Relaxed structures: SrCa3Zn2

In SrCa3Zn2, one Zn atom in 8 (next to 4 Ca and 4 Sr) was replaced by Al, Cu or Au. All runs used one cell of 24 atoms, in which the atoms and the lattice relaxed.

SrCa3Zn2 (P4mm), relaxed in r2SCAN:
{"group": "P4mm", "cell": {"a": 3.748, "c": 13.593}, "sites": [["Ca", "1a", 0, 0, 0.7229], ["Ca", "1b", 0.5, 0.5, 0.2394], ["Ca", "1b", 0.5, 0.5, 0.5006], ["Sr", "1a", 0, 0, 0.9956], ["Zn", "1a", 0, 0, 0.3699], ["Zn", "1b", 0.5, 0.5, 0.8479]]}

SrCa3Zn2 (P4mm), relaxed in PBEsol:
{"group": "P4mm", "cell": {"a": 3.698, "c": 13.327}, "sites": [["Ca", "1a", 0, 0, 0.7221], ["Ca", "1b", 0.5, 0.5, 0.2379], ["Ca", "1b", 0.5, 0.5, 0.5012], ["Sr", "1a", 0, 0, 0.9972], ["Zn", "1a", 0, 0, 0.3691], ["Zn", "1b", 0.5, 0.5, 0.8488]]}

SrCa3Zn2 (P4mm), relaxed in r2SCAN+D3(BJ)-ATM+SOC:
{"group": "P4mm", "cell": {"a": 3.722, "c": 13.48}, "sites": [["Ca", "1a", 0, 0, 0.7223], ["Ca", "1b", 0.5, 0.5, 0.239], ["Ca", "1b", 0.5, 0.5, 0.5011], ["Sr", "1a", 0, 0, 0.9962], ["Zn", "1a", 0, 0, 0.3701], ["Zn", "1b", 0.5, 0.5, 0.8476]]}

SrCa3Zn2 (P4mm), relaxed in HSE06:
{"group": "P4mm", "cell": {"a": 3.803, "c": 13.657}, "sites": [["Ca", "1a", 0, 0, 0.7213], ["Ca", "1b", 0.5, 0.5, 0.2371], ["Ca", "1b", 0.5, 0.5, 0.5022], ["Sr", "1a", 0, 0, 0.9973], ["Zn", "1a", 0, 0, 0.3696], ["Zn", "1b", 0.5, 0.5, 0.8487]]}

SrCa3Zn2 (P4mm), relaxed in HSE03:
{"group": "P4mm", "cell": {"a": 3.806, "c": 13.641}, "sites": [["Ca", "1a", 0, 0, 0.7212], ["Ca", "1b", 0.5, 0.5, 0.2371], ["Ca", "1b", 0.5, 0.5, 0.5022], ["Sr", "1a", 0, 0, 0.9975], ["Zn", "1a", 0, 0, 0.3695], ["Zn", "1b", 0.5, 0.5, 0.8488]]}

Al substituting for Zn (next to 4 Ca and 4 Sr) in SrCa3Zn2 (P4mm), 1 in 8, relaxed in r2SCAN:
{"group": "I4mm", "cell": {"a": 7.536, "c": 27.131}, "sites": [["Al", "2a", 0, 0, 0.3266], ["Ca", "2a", 0, 0, 0.1296], ["Ca", "2a", 0, 0, 0.4994], ["Ca", "2a", 0, 0, 0.6299], ["Ca", "2a", 0, 0, 0.9998], ["Ca", "4b", 0, 0.5, 0.0001], ["Ca", "4b", 0, 0.5, 0.1301], ["Ca", "8c", 0.2482, 0.2482, 0.889], ["Sr", "8c", 0.2493, 0.2493, 0.752], ["Zn", "2a", 0, 0, 0.826], ["Zn", "4b", 0, 0.5, 0.3262], ["Zn", "8c", 0.2496, 0.2496, 0.5648]]}

Al substituting for Zn (next to 4 Ca and 4 Sr) in SrCa3Zn2 (P4mm), 1 in 8, relaxed in PBEsol:
{"group": "I4mm", "cell": {"a": 7.443, "c": 26.541}, "sites": [["Al", "2a", 0, 0, 0.3263], ["Ca", "2a", 0, 0, 0.1306], ["Ca", "2a", 0, 0, 0.4989], ["Ca", "2a", 0, 0, 0.6304], ["Ca", "2a", 0, 0, 0.9998], ["Ca", "4b", 0, 0.5, 0.1308], ["Ca", "4b", 0, 0.5, 0.4998], ["Ca", "8c", 0.2482, 0.2482, 0.8894], ["Sr", "8c", 0.2494, 0.2494, 0.7512], ["Zn", "2a", 0, 0, 0.8255], ["Zn", "4b", 0, 0.5, 0.3258], ["Zn", "8c", 0.2497, 0.2497, 0.5652]]}

Al substituting for Zn (next to 4 Ca and 4 Sr) in SrCa3Zn2 (P4mm), 1 in 8, relaxed in r2SCAN+D3(BJ)-ATM+SOC:
{"group": "I4mm", "cell": {"a": 7.483, "c": 26.92}, "sites": [["Al", "2a", 0, 0, 0.3267], ["Ca", "2a", 0, 0, 0.1299], ["Ca", "2a", 0, 0, 0.499], ["Ca", "2a", 0, 0, 0.63], ["Ca", "2a", 0, 0, 0.9997], ["Ca", "4b", 0, 0.5, 0.1303], ["Ca", "4b", 0, 0.5, 0.4998], ["Ca", "8c", 0.2479, 0.2479, 0.8894], ["Sr", "8c", 0.2492, 0.2492, 0.7516], ["Zn", "2a", 0, 0, 0.8261], ["Zn", "4b", 0, 0.5, 0.3264], ["Zn", "8c", 0.2496, 0.2496, 0.5647]]}

Al substituting for Zn (next to 4 Ca and 4 Sr) in SrCa3Zn2 (P4mm), 1 in 8, relaxed in HSE06:
{"group": "I4mm", "cell": {"a": 7.649, "c": 27.167}, "sites": [["Al", "2a", 0, 0, 0.3263], ["Ca", "2a", 0, 0, 0.1306], ["Ca", "2a", 0, 0, 0.4987], ["Ca", "2a", 0, 0, 0.6313], ["Ca", "2a", 0, 0, 0.9985], ["Ca", "4b", 0, 0.5, 0.1314], ["Ca", "4b", 0, 0.5, 0.499], ["Ca", "8c", 0.2498, 0.2498, 0.8894], ["Sr", "8c", 0.2497, 0.2497, 0.2516], ["Zn", "2a", 0, 0, 0.826], ["Zn", "4b", 0, 0.5, 0.3259], ["Zn", "8c", 0.2497, 0.2497, 0.5648]]}

Cu substituting for Zn (next to 4 Ca and 4 Sr) in SrCa3Zn2 (P4mm), 1 in 8, relaxed in r2SCAN:
{"group": "I4mm", "cell": {"a": 7.492, "c": 26.997}, "sites": [["Ca", "2a", 0, 0, 0.1303], ["Ca", "2a", 0, 0, 0.5001], ["Ca", "2a", 0, 0, 0.6313], ["Ca", "2a", 0, 0, 0.9984], ["Ca", "4b", 0, 0.5, 0.1307], ["Ca", "4b", 0, 0.5, 0.499], ["Ca", "8c", 0.2462, 0.2462, 0.3874], ["Cu", "2a", 0, 0, 0.3258], ["Sr", "8c", 0.2478, 0.2478, 0.2533], ["Zn", "2a", 0, 0, 0.8266], ["Zn", "4b", 0, 0.5, 0.3262], ["Zn", "8c", 0.2497, 0.2497, 0.0651]]}

Cu substituting for Zn (next to 4 Ca and 4 Sr) in SrCa3Zn2 (P4mm), 1 in 8, relaxed in PBEsol:
{"group": "I4mm", "cell": {"a": 7.389, "c": 26.498}, "sites": [["Ca", "2a", 0, 0, 0.1311], ["Ca", "2a", 0, 0, 0.4997], ["Ca", "2a", 0, 0, 0.6321], ["Ca", "2a", 0, 0, 0.9981], ["Ca", "4b", 0, 0.5, 0.1316], ["Ca", "4b", 0, 0.5, 0.4987], ["Ca", "8c", 0.2462, 0.2462, 0.3878], ["Cu", "2a", 0, 0, 0.3254], ["Sr", "8c", 0.2478, 0.2478, 0.2525], ["Zn", "2a", 0, 0, 0.8261], ["Zn", "4b", 0, 0.5, 0.3257], ["Zn", "8c", 0.2498, 0.2498, 0.0654]]}

Cu substituting for Zn (next to 4 Ca and 4 Sr) in SrCa3Zn2 (P4mm), 1 in 8, relaxed in r2SCAN+D3(BJ)-ATM+SOC:
{"group": "I4mm", "cell": {"a": 7.441, "c": 26.778}, "sites": [["Ca", "2a", 0, 0, 0.1305], ["Ca", "2a", 0, 0, 0.4999], ["Ca", "2a", 0, 0, 0.6315], ["Ca", "2a", 0, 0, 0.9981], ["Ca", "4b", 0, 0.5, 0.1309], ["Ca", "4b", 0, 0.5, 0.4987], ["Ca", "8c", 0.2463, 0.2463, 0.3878], ["Cu", "2a", 0, 0, 0.3259], ["Sr", "8c", 0.2479, 0.2479, 0.253], ["Zn", "2a", 0, 0, 0.8268], ["Zn", "4b", 0, 0.5, 0.3263], ["Zn", "8c", 0.2497, 0.2497, 0.065]]}

Cu substituting for Zn (next to 4 Ca and 4 Sr) in SrCa3Zn2 (P4mm), 1 in 8, relaxed in HSE06:
{"group": "I4mm", "cell": {"a": 7.606, "c": 27.159}, "sites": [["Ca", "2a", 0, 0, 0.1315], ["Ca", "2a", 0, 0, 0.4993], ["Ca", "2a", 0, 0, 0.6324], ["Ca", "2a", 0, 0, 0.9977], ["Ca", "4b", 0, 0.5, 0.1319], ["Ca", "4b", 0, 0.5, 0.4983], ["Ca", "8c", 0.2467, 0.2467, 0.3885], ["Cu", "2a", 0, 0, 0.3256], ["Sr", "8c", 0.2481, 0.2481, 0.2522], ["Zn", "2a", 0, 0, 0.8259], ["Zn", "4b", 0, 0.5, 0.3256], ["Zn", "8c", 0.2497, 0.2497, 0.0652]]}

Au substituting for Zn (next to 4 Ca and 4 Sr) in SrCa3Zn2 (P4mm), 1 in 8, relaxed in r2SCAN:
{"group": "I4mm", "cell": {"a": 7.504, "c": 27.011}, "sites": [["Au", "2a", 0, 0, 0.3256], ["Ca", "2a", 0, 0, 0.1299], ["Ca", "2a", 0, 0, 0.5004], ["Ca", "2a", 0, 0, 0.6313], ["Ca", "2a", 0, 0, 0.9984], ["Ca", "4b", 0, 0.5, 0.1306], ["Ca", "4b", 0, 0.5, 0.499], ["Ca", "8c", 0.2465, 0.2465, 0.3875], ["Sr", "8c", 0.2481, 0.2481, 0.2533], ["Zn", "2a", 0, 0, 0.8267], ["Zn", "4b", 0, 0.5, 0.3263], ["Zn", "8c", 0.2497, 0.2497, 0.065]]}

Au substituting for Zn (next to 4 Ca and 4 Sr) in SrCa3Zn2 (P4mm), 1 in 8, relaxed in PBEsol:
{"group": "I4mm", "cell": {"a": 7.404, "c": 26.515}, "sites": [["Au", "2a", 0, 0, 0.3252], ["Ca", "2a", 0, 0, 0.1308], ["Ca", "2a", 0, 0, 0.4999], ["Ca", "2a", 0, 0, 0.632], ["Ca", "2a", 0, 0, 0.9982], ["Ca", "4b", 0, 0.5, 0.1315], ["Ca", "4b", 0, 0.5, 0.4987], ["Ca", "8c", 0.2468, 0.2468, 0.388], ["Sr", "8c", 0.2481, 0.2481, 0.2525], ["Zn", "2a", 0, 0, 0.8262], ["Zn", "4b", 0, 0.5, 0.3258], ["Zn", "8c", 0.2499, 0.2499, 0.0654]]}

Au substituting for Zn (next to 4 Ca and 4 Sr) in SrCa3Zn2 (P4mm), 1 in 8, relaxed in r2SCAN+D3(BJ)-ATM+SOC:
{"group": "I4mm", "cell": {"a": 7.448, "c": 26.813}, "sites": [["Au", "2a", 0, 0, 0.3258], ["Ca", "2a", 0, 0, 0.13], ["Ca", "2a", 0, 0, 0.5002], ["Ca", "2a", 0, 0, 0.6314], ["Ca", "2a", 0, 0, 0.9981], ["Ca", "4b", 0, 0.5, 0.1308], ["Ca", "4b", 0, 0.5, 0.4988], ["Ca", "8c", 0.2464, 0.2464, 0.3879], ["Sr", "8c", 0.2479, 0.2479, 0.253], ["Zn", "2a", 0, 0, 0.8268], ["Zn", "4b", 0, 0.5, 0.3264], ["Zn", "8c", 0.2498, 0.2498, 0.0649]]}

Au substituting for Zn (next to 4 Ca and 4 Sr) in SrCa3Zn2 (P4mm), 1 in 8, relaxed in HSE06:
{"group": "I4mm", "cell": {"a": 7.611, "c": 27.136}, "sites": [["Au", "2a", 0, 0, 0.3255], ["Ca", "2a", 0, 0, 0.1311], ["Ca", "2a", 0, 0, 0.4995], ["Ca", "2a", 0, 0, 0.6325], ["Ca", "2a", 0, 0, 0.9974], ["Ca", "4b", 0, 0.5, 0.1319], ["Ca", "4b", 0, 0.5, 0.4982], ["Ca", "8c", 0.2459, 0.2459, 0.3882], ["Sr", "8c", 0.2476, 0.2476, 0.2526], ["Zn", "2a", 0, 0, 0.8263], ["Zn", "4b", 0, 0.5, 0.3257], ["Zn", "8c", 0.2497, 0.2497, 0.0651]]}

Au substituting for Zn (next to 4 Ca and 4 Sr) in SrCa3Zn2 (P4mm), 1 in 8, relaxed in HSE03:
{"group": "I4mm", "cell": {"a": 7.615, "c": 27.119}, "sites": [["Au", "2a", 0, 0, 0.3254], ["Ca", "2a", 0, 0, 0.131], ["Ca", "2a", 0, 0, 0.4996], ["Ca", "2a", 0, 0, 0.6325], ["Ca", "2a", 0, 0, 0.9975], ["Ca", "4b", 0, 0.5, 0.1319], ["Ca", "4b", 0, 0.5, 0.4982], ["Ca", "8c", 0.246, 0.246, 0.3883], ["Sr", "8c", 0.2477, 0.2477, 0.2524], ["Zn", "2a", 0, 0, 0.8262], ["Zn", "4b", 0, 0.5, 0.3257], ["Zn", "8c", 0.2497, 0.2497, 0.0652]]}
